Crystal record: InAuSb2 (P3m1)

InAuSb2 was built from InGaSb2 (P3m1; itself made from GaN by substitution) by replacing Ga by Au.

Method
Structure relaxed by PBEsol in the program VASP. Relaxed separately: the machine-learned potential PET-OMat-S and LDA (GPAW).

Computing times, on virtual CPUs of a shared server
Method | k-points | One run
PBEsol (VASP) | 10×10×5 | not given
LDA (GPAW) | 10×10×5 | 2.2 min on 2 CPUs
MS2 (VASP) | 10×10×5 | not given
HSEsol (VASP) | 6×6×3 | not given
PET-OMat-S | n/a | under 1 s on 1 CPU
One run is the wall time to compute the 4-atom cell from scratch, at fixed geometry with those k-points, plus any analysis of its bands, orbitals and charges, which differs between methods.

The density of states is a broadened average over interpolated bands, and can be 20% or more from the value at the Fermi level itself. The Fermi velocity is from interpolated bands, which at times puts it 10 to 20% too low.

Structure
data_InAuSb2
_symmetry_space_group_name_H-M 'P3m1'
_symmetry_Int_Tables_number 156
_cell_length_a 4.295
_cell_length_b 4.295
_cell_length_c 7.773
_cell_angle_alpha 90
_cell_angle_beta 90
_cell_angle_gamma 120
loop_
_atom_site_label
_atom_site_fract_x
_atom_site_fract_y
_atom_site_fract_z
Au1 0.3333 0.6667 0.5072
In1 0 0 0.016
Sb1 0.3333 0.6667 0.8479
Sb2 0 0 0.3789

Properties
Property | PBEsol | PET-OMat-S | LDA
Formation energy (eV/atom) | 0.110 | 0.030 | 0.090
Volume per atom (Å³) | 31.04 | 33.07 | 29.96
Bulk modulus (GPa) | n/a | 43 | n/a
Density of states at E_F (states/eV per atom) | 0.54 | n/a | 0.52
Highest phonon at Γ (cm⁻¹) | 172 | 162 | n/a
Mean Fermi velocity (10⁵ m/s) | 6.5 | n/a | 6.7

It has no band gap in PBEsol. Local-orbital PBEsol in the program SIESTA disagrees on the formation energy, giving 0.248 eV/atom.

Stability
At 0 K, PBEsol finds no imaginary vibration at the zone centre. In PBEsol it is unstable against its elements.